Crystal record: Sr5MgN2Sb2 (I4/mmm)

This crystal was modelled from Sr3NSb (Pm-3m) by replacing 16.7% of the Sr by Mg in an ordered pattern.

The geometry is from r2SCAN (VASP, 520 eV cutoff) under symmetry constraints. Values from the hybrid HSE06 (VASP) and PBEsol (VASP) follow a separate relaxation.

Computing times, on virtual CPUs of a shared AMD EPYC server
Method | k-points | One run
r2SCAN (VASP) | 5×5×5 | 4.3 min on 2 CPUs
PBEsol (VASP) | 5×5×5 | 3.8 min on 1 CPU
B3PW91 (VASP) | 3×3×3 | 3.1 min on 16 CPUs
HSE06 (VASP) | 3×3×3 | 8 min on 16 CPUs
One run is the wall time to compute the 10-atom cell from scratch, at fixed geometry with those k-points, plus any analysis of its bands, orbitals and charges, which differs between methods. Semilocal runs correct the energies, forces and stresses of HSE06 (VASP) for a coarse k-mesh, and a single run's time leaves them out.

Spin-orbit coupling is left out of the properties listed below, though the crystal holds Sb. The HSE06 k-mesh is coarse, which can put its gap about 0.1 eV off.

data_Sr5MgN2Sb2
_symmetry_space_group_name_H-M 'I4/mmm'
_symmetry_Int_Tables_number 139
_cell_length_a 7.425
_cell_length_b 7.425
_cell_length_c 9.416
_cell_angle_alpha 90
_cell_angle_beta 90
_cell_angle_gamma 90
loop_
_atom_site_label
_atom_site_fract_x
_atom_site_fract_y
_atom_site_fract_z
N1 0 0 0.2731
Mg1 0 0 0.5
Sr1 0 0 0
Sr2 0.25 0.25 0.25
Sb1 0 0.5 0

Sr has 2 N at 2.57 to 2.63 and 4 Sb at 3.53 to 3.71 Å.

Property | Method and value
Band gap (eV) | r2SCAN gives 0.42, HSE06 gives 0.61, PBEsol gives 0.00
Formation energy (eV/atom) | r2SCAN gives −1.070, HSE06 gives −0.939, PBEsol gives −0.941
Volume per atom (Å³) | r2SCAN gives 25.95, HSE06 gives 25.81, PBEsol gives 25.23
Bulk modulus (GPa) | PBEsol gives 54
Harmonic-mean electron mass (m_e) | r2SCAN gives 0.131, HSE06 gives 0.138
Harmonic-mean hole mass (m_e) | r2SCAN gives 0.20, HSE06 gives 0.20

In r2SCAN the gap is direct in this ordered cell. The hybrid B3PW91 in the program VASP disagrees on the band gap, giving 0.99 eV.

At 0 K, PBEsol finds it unstable, with imaginary vibration at the zone centre (down to 27i cm⁻¹).